AlWMo (Fmm2)

AlWMo was built from TiWMo (Fmm2; itself made from Mo by substitution) by replacing Ti by Al.

The geometry is from PBEsol (Quantum ESPRESSO, 50 Ry cutoff) under symmetry constraints. Single-point runs followed with LAK (VASP). Values from the machine-learned potential PET-OMat-S follow a separate relaxation.

Computing times, on virtual CPUs of a shared server
Method | k-points | One run
PBEsol (Quantum ESPRESSO) | 15×15×15 | 81 s on 6 CPUs
LAK (VASP) | 15×15×15 | not given
PET-OMat-S | n/a | under 1 s on 1 CPU
One run is the wall time to compute the 3-atom cell from scratch, at fixed geometry with those k-points, plus any analysis of its bands, orbitals and charges, which differs between methods.

The density of states is a broadened average over interpolated bands, and can be 20% or more from the value at the Fermi level itself. The Fermi velocity is from interpolated bands, which at times puts it 10 to 20% too low.

The crystal is orthorhombic (Fmm2). Its primitive cell in POSCAR format:
AlWMo
1.0
0 2.2273 -1.5779
0 2.2273 1.5779
6.498 0 -1.5779
Al Mo W
1 1 1
Direct
0.6673 0.3327 0.6653
0.3326 0.6674 0.3347
0 0 0

Formation energy (eV/atom): PBEsol gives −0.023, PET-OMat-S gives −0.036
Volume per atom (Å³): PBEsol gives 15.22, PET-OMat-S gives 15.69
Density of states at E_F (states/eV per atom): PBEsol gives 0.58, LAK gives 0.49
Mean Fermi velocity (10⁵ m/s): PBEsol gives 5.5, LAK gives 6.2

It has no band gap in PBEsol, and the states at the Fermi level are mainly Mo d and W d.

At 0 K, PET-OMat-S finds it unstable, with imaginary vibration at the zone centre (down to 58i cm⁻¹).